Relaxed structures: CaMgF4

In CaMgF4, one Ca atom in 4 was replaced by Na, Sc or Ag. All runs used one cell of 24 atoms, in which the atoms and the lattice relaxed.

CaMgF4 (P4/mmm), relaxed in r2SCAN (VASP):
{"group": "P4/mmm", "cell": {"a": 3.65, "c": 5.256}, "sites": [["Ca", "1a", 0, 0, 0], ["F", "4i", 0, 0.5, 0.2686], ["Mg", "1d", 0.5, 0.5, 0.5]]}

Na substituting for Ca in CaMgF4 (P4/mmm), 1 in 4, spin-polarized, relaxed in r2SCAN (VASP):
{"group": "I4/mmm", "cell": {"a": 7.221, "c": 10.631}, "sites": [["Ca", "2b", 0, 0, 0.5], ["Ca", "4c", 0, 0.5, 0], ["F", "16n", 0, 0.2496, 0.367], ["F", "16n", 0, 0.2514, 0.1388], ["Mg", "8f", 0.25, 0.25, 0.25], ["Na", "2a", 0, 0, 0]]}

Na substituting for Ca in CaMgF4 (P4/mmm), 1 in 4, spin-polarized, relaxed in PBEsol (VASP):
{"group": "I4/mmm", "cell": {"a": 7.231, "c": 10.629}, "sites": [["Ca", "2b", 0, 0, 0.5], ["Ca", "4c", 0, 0.5, 0], ["F", "16n", 0, 0.249, 0.3682], ["F", "16n", 0, 0.2532, 0.1391], ["Mg", "8f", 0.25, 0.25, 0.25], ["Na", "2a", 0, 0, 0]]}

Sc substituting for Ca in CaMgF4 (P4/mmm), 1 in 4, spin-polarized, relaxed in r2SCAN (VASP):
{"group": "I4/mmm", "cell": {"a": 7.25, "c": 10.491}, "sites": [["Ca", "2b", 0, 0, 0.5], ["Ca", "4c", 0, 0.5, 0], ["F", "16n", 0, 0.2449, 0.1326], ["F", "16n", 0, 0.2512, 0.3642], ["Mg", "8f", 0.25, 0.25, 0.25], ["Sc", "2a", 0, 0, 0]]}

Sc substituting for Ca in CaMgF4 (P4/mmm), 1 in 4, spin-polarized, relaxed in PBEsol (VASP):
{"group": "I4/mmm", "cell": {"a": 7.259, "c": 10.463}, "sites": [["Ca", "2b", 0, 0, 0.5], ["Ca", "4c", 0, 0.5, 0], ["F", "16n", 0, 0.2422, 0.1293], ["F", "16n", 0, 0.2521, 0.3635], ["Mg", "8f", 0.25, 0.25, 0.25], ["Sc", "2a", 0, 0, 0]]}

Ag substituting for Ca in CaMgF4 (P4/mmm), 1 in 4, spin-polarized, relaxed in r2SCAN (VASP):
{"group": "I4/mmm", "cell": {"a": 7.27, "c": 10.553}, "sites": [["Ag", "2a", 0, 0, 0], ["Ca", "2b", 0, 0, 0.5], ["Ca", "4c", 0, 0.5, 0], ["F", "16n", 0, 0.2496, 0.1362], ["F", "16n", 0, 0.2505, 0.366], ["Mg", "8f", 0.25, 0.25, 0.25]]}

Ag substituting for Ca in CaMgF4 (P4/mmm), 1 in 4, spin-polarized, relaxed in PBEsol (VASP):
{"group": "I4/mmm", "cell": {"a": 7.271, "c": 10.533}, "sites": [["Ag", "2a", 0, 0, 0], ["Ca", "2b", 0, 0, 0.5], ["Ca", "4c", 0, 0.5, 0], ["F", "16n", 0, 0.2499, 0.1359], ["F", "16n", 0, 0.2505, 0.3668], ["Mg", "8f", 0.25, 0.25, 0.25]]}
